Relaxed structures: InGaBi2

Biaxial strain was applied to InGaBi2 in the (001) plane. Positive strain is tensile. Indices refer to the conventional cell of the ordered crystal (C2/m). The atoms and the rest of the lattice relaxed, so that the only stress is the imposed one.

InGaBi2 (C2/m), relaxed in PBEsol (VASP):
{"group": "C2/m", "cell": {"a": 6.801, "b": 5.472, "c": 11.686, "beta": 93.58}, "sites": [["Bi", "4i", 0.1705, 0.5, 0.4158], ["Bi", "4i", 0.1982, 0, 0.9168], ["Ga", "4i", 0.0686, 0.5, 0.8175], ["In", "4i", 0.0881, 0, 0.3005]]}

InGaBi2 (C2/m), +0.8% biaxial strain in the (001) plane, relaxed in r2SCAN (VASP):
{"group": "C2/m", "cell": {"a": 7.016, "b": 5.472, "c": 11.972, "beta": 92.2}, "sites": [["Bi", "4i", 0.1549, 0.5, 0.4106], ["Bi", "4i", 0.1979, 0, 0.9077], ["Ga", "4i", 0.0659, 0.5, 0.8124], ["In", "4i", 0.0832, 0, 0.2985]]}

InGaBi2 (C2/m), +0.8% biaxial strain in the (001) plane, relaxed in PBEsol (VASP):
{"group": "C2/m", "cell": {"a": 6.855, "b": 5.519, "c": 11.581, "beta": 93.6}, "sites": [["Bi", "4i", 0.1688, 0.5, 0.4155], ["Bi", "4i", 0.1991, 0, 0.9169], ["Ga", "4i", 0.0691, 0.5, 0.8187], ["In", "4i", 0.0893, 0, 0.301]]}

InGaBi2 (C2/m), +1.6% biaxial strain in the (001) plane, relaxed in r2SCAN (VASP):
{"group": "C2/m", "cell": {"a": 7.072, "b": 5.516, "c": 11.893, "beta": 92.24}, "sites": [["Bi", "4i", 0.1534, 0.5, 0.4101], ["Bi", "4i", 0.1984, 0, 0.9077], ["Ga", "4i", 0.0657, 0.5, 0.8129], ["In", "4i", 0.084, 0, 0.2988]]}

InGaBi2 (C2/m), +1.6% biaxial strain in the (001) plane, relaxed in PBEsol (VASP):
{"group": "C2/m", "cell": {"a": 6.91, "b": 5.563, "c": 11.476, "beta": 93.71}, "sites": [["Bi", "4i", 0.1672, 0.5, 0.4152], ["Bi", "4i", 0.2009, 0, 0.9176], ["Ga", "4i", 0.0701, 0.5, 0.8202], ["In", "4i", 0.0901, 0, 0.3015]]}

InGaBi2 (C2/m), +2.4% biaxial strain in the (001) plane, relaxed in r2SCAN (VASP):
{"group": "C2/m", "cell": {"a": 7.128, "b": 5.559, "c": 11.806, "beta": 92.17}, "sites": [["Bi", "4i", 0.1527, 0.5, 0.4099], ["Bi", "4i", 0.1964, 0, 0.9081], ["Ga", "4i", 0.0636, 0.5, 0.8136], ["In", "4i", 0.0863, 0, 0.2989]]}

InGaBi2 (C2/m), +2.4% biaxial strain in the (001) plane, relaxed in PBEsol (VASP):
{"group": "C2/m", "cell": {"a": 6.964, "b": 5.607, "c": 11.369, "beta": 94.0}, "sites": [["Bi", "4i", 0.1668, 0.5, 0.4161], ["Bi", "4i", 0.2046, 0, 0.9194], ["Ga", "4i", 0.0704, 0.5, 0.8205], ["In", "4i", 0.0908, 0, 0.301]]}

InGaBi2 (C2/m), +2.4% biaxial strain in the (001) plane, other dimensions held, relaxed in r2SCAN (VASP):
{"group": "C2/m", "cell": {"a": 7.127, "b": 5.559, "c": 12.049, "beta": 92.32}, "sites": [["Bi", "4i", 0.1494, 0.5, 0.4091], ["Bi", "4i", 0.1988, 0, 0.9052], ["Ga", "4i", 0.0655, 0.5, 0.8121], ["In", "4i", 0.0828, 0, 0.2988]]}

InGaBi2 (C2/m), +2.4% biaxial strain in the (001) plane, other dimensions held, relaxed in PBEsol (VASP):
{"group": "C2/m", "cell": {"a": 6.964, "b": 5.607, "c": 11.678, "beta": 93.65}, "sites": [["Bi", "4i", 0.1638, 0.5, 0.4148], ["Bi", "4i", 0.2007, 0, 0.9164], ["Ga", "4i", 0.0681, 0.5, 0.8195], ["In", "4i", 0.0905, 0, 0.3005]]}
